SnGeF2I2 (R-3m)

SnGeF2I2 was derived from PbGeCl2I2 (R-3m; itself made from PbI2 by substitution) by replacing Cl by F, then replacing Pb by Sn.

The geometry is from rev-vdW-DF2 (VASP, 520 eV cutoff) under symmetry constraints. Single-point runs followed with r2SCAN+rVV10 (VASP).

Computing times, on virtual CPUs of a shared server
Method | k-points | One run
rev-vdW-DF2 (VASP) | 7×7×7 | 3 min on 1 CPU
r2SCAN+rVV10 (VASP) | 7×7×7 | 6.4 min on 1 CPU
One run is the wall time to compute the 6-atom cell from scratch, at fixed geometry with those k-points, plus any analysis of its bands, orbitals and charges, which differs between methods.

A machine-learned potential finds that this structure, once disturbed, distorts and gains at least 185 meV per atom. Spin-orbit coupling is left out of the properties listed below, though the crystal holds I. The formation energy's elemental references include the I2 molecule. In rev-vdW-DF2, the valence edge lies off the points of symmetry and was only roughly located, which at times puts the hole mass 10% or more off.

data_SnGeF2I2
_symmetry_space_group_name_H-M 'R-3m'
_symmetry_Int_Tables_number 166
_cell_length_a 3.982
_cell_length_b 3.982
_cell_length_c 32.89
_cell_angle_alpha 90
_cell_angle_beta 90
_cell_angle_gamma 120
loop_
_atom_site_label
_atom_site_fract_x
_atom_site_fract_y
_atom_site_fract_z
F1 0 0 0.3117
Ge1 0 0 0
I1 0 0 0.1018
Sn1 0 0 0.5

Sn has 6 I at 3.14 Å; Ge has 6 F at 2.41 and 2 I at 3.35 Å.

Property | Method and value
Band gap (eV) | rev-vdW-DF2 gives 1.07, r2SCAN+rVV10 gives 1.19
Formation energy (eV/atom) | rev-vdW-DF2 gives −1.273
Volume per atom (Å³) | rev-vdW-DF2 gives 25.10
Harmonic-mean electron mass (m_e) | rev-vdW-DF2 gives 0.549
Harmonic-mean hole mass (m_e) | rev-vdW-DF2 gives 0.50

In rev-vdW-DF2 the gap is indirect; the valence edge is mainly I p and Sn s; the conduction edge is mainly Sn p, I p and Ge p.